Magnetic moments of KNaMn2F7 (Imma)

The starting structure is that of Na2Fe2F7 (Imm2), with Fe replaced by Mn, and the Na on one of its sites replaced by K.

VASP relaxed the atoms and the lattice in PBE+U, with PBE PAW potentials (F, Na_pv, K_sv, Mn_pv), a 520 eV cutoff, Gaussian smearing of 0.05 eV, U = 3.9 eV on Mn d and 4×4×4 k-points along the computed cell's own vectors. r2SCAN was run once at that geometry, with no U, from the same starting spins. The spins are collinear and spin–orbit coupling is left out, so no moment has an orbital part. An atom's moment is the part within a sphere round it, so the atoms' moments needn't add up to the cell's. In a test, such moments on V to Ni lay typically 0.2 to 0.4 μB from measured ordered moments. In a test, a search of spin orders like the one below ended with antiparallel spins for three in four known antiferromagnets, and with parallel ones for seven in eight ferromagnets.

Computing times, on virtual CPUs of a shared Intel Xeon server
Method | k-points | Work | Runs | Total CPU time
PBE+U (VASP) | 4×4×4 | 1 cell of 22 atoms, relaxed | 4 | 4.1 h
r2SCAN (VASP) | 4×4×4 | 1 cell of 22 atoms, fixed geometry | 1 | 2.2 h
A total includes any relaxation, mostly from another method's geometry, and further runs for band edges, spin states, other properties or references, whose cells and meshes can differ.

The PBE+U formation energy is against the pure elements, each relaxed by the same method but with no U on Mn. It includes the fitted corrections of Wang et al. (2021) that the Materials Project uses: −0.462 eV for each F and −1.668 eV for each Mn. In a test on known compounds, such values lay typically 0.05 eV per atom from measured enthalpies, and over 0.18 in one case of ten. It doesn't show whether the crystal is stable against other compounds.

The crystal is orthorhombic (Imma). Its 22-atom cell in POSCAR format:
KNaMn2F7
1.0
-3.772 5.3364 4.1074
3.772 -5.3364 4.1074
3.772 5.3364 -4.1074
F Na K Mn
14 2 2 4
Direct
0.4959 0.8544 0.6415
0.2129 0.8544 0.3585
0.1974 0.3748 0.4562
0.9186 0.7412 0.5438
0.9186 0.3748 0.1774
0.1974 0.7412 0.8226
0.5781 0.5343 0.6774
0.8569 0.9007 0.3226
0.8569 0.5343 0.9562
0.5781 0.9007 0.0438
0.9921 0.9921 0
0.2796 0.4211 0.8585
0.5626 0.4211 0.1415
0.7834 0.2834 0.5
0.3878 0.1378 0.75
0.3878 0.6378 0.25
0.8878 0.1378 0.75
0.3878 0.1378 0.25
0.3878 0.6378 0.75
0.8878 0.6378 0.25
0.8878 0.6378 0.75
0.8878 0.1378 0.25

Spin moments in μB, in the same order of atoms:
PBE+U: 0.05 0.05 0.00 0.00 0.00 0.00 0.00 0.00 0.00 0.00 0.03 0.05 0.05 0.03 0.00 0.00 0.00 0.00 4.00 4.00 4.58 4.58
r2SCAN: 0.06 0.06 0.02 0.02 0.02 0.02 0.02 0.02 0.02 0.02 0.05 0.06 0.06 0.05 0.00 0.00 0.00 0.00 3.98 3.98 4.46 4.46

Net spin moment of the 22-atom cell: PBE+U gives 18.00 μB, r2SCAN gives 18.00 μB
Formation energy: PBE+U gives −2.952 eV/atom
Volume: PBE+U gives 15.03 Å³ per atom

In PBE+U the state given has parallel spins, and a gap at the computed k-points. Its spins started with sizes of 5 μB on Mn. The crystal was first relaxed from a start with parallel spins, and two other patterns of signs were then tried at that geometry. The first state is the one given. The nearest other had antiparallel spins that don't cancel, with a net moment of 10.00 μB for this cell, and lay 42 meV per atom of Mn above it. An order that wasn't tried may lie lower. The relaxation kept the symmetry of the atoms and their starting spins. Any distortions of under 0.02 Å were then averaged out. The crystal started in the space group Imm2 and ended in Imma.